Computed properties of MnCo2Pt3Ni2 (P4mm)

MnCo2Pt3Ni2 was modelled from FeCo2Pt3Ni2 (P4mm; itself made from NiPt by substitution) by replacing Fe by Mn.

PBEsol: plane-wave DFT (GPAW), gave the structure
MACE-MPA-0: machine-learned potential, relaxed for itself
r2SCAN: meta-GGA DFT (VASP), at the PBEsol geometry
RPBE: plane-wave DFT (VASP), relaxed for itself

Computing times, on virtual CPUs of a shared server
Method | k-points | One run
PBEsol (GPAW) | 14×14×3 | 20 min on 8 CPUs
RPBE (VASP) | 14×14×3 | not given
r2SCAN (VASP) | 14×14×3 | not given
MACE-MPA-0 | n/a | under 1 s on 1 CPU
One run is the wall time to compute the 8-atom cell from scratch, at fixed geometry with those k-points, plus any analysis of its bands, orbitals and charges, which differs between methods.

The density of states is a broadened average over interpolated bands, and can be 20% or more from the value at the Fermi level itself. The formation energy's elemental references include antiferromagnetic fcc Mn. The spins were started parallel, and another order may lie lower.

The crystal is tetragonal, P4mm (No. 99), with a = 2.663 Å, c = 13.978 Å. Its sites are Mn 1a (0, 0, 0.5028); Co 1b (1/2, 1/2, 0.6078), 1b (1/2, 1/2, 0.8702); Ni 1b (1/2, 1/2, 0.1301), 1b (1/2, 1/2, 0.3901); Pt 1a (0, 0, 0.9996), 1a (0, 0, 0.2592), 1a (0, 0, 0.7402).

Property | Method and value
Formation energy (eV/atom) | PBEsol gives −0.020, MACE-MPA-0 gives −0.065
Spin moment per atom (μB) | PBEsol gives 0.80, r2SCAN gives 1.26, RPBE gives 1.22
Volume per atom (Å³) | PBEsol gives 12.39, MACE-MPA-0 gives 13.14
Bulk modulus (GPa) | MACE-MPA-0 gives 188
Density of states at E_F (states/eV per atom) | PBEsol gives 1.41, r2SCAN gives 0.83, RPBE gives 1.29

It has no band gap in PBEsol, and the states at the Fermi level are mainly Ni d, Co d and Pt d.

At 0 K, MACE-MPA-0 finds no imaginary vibration at the zone centre.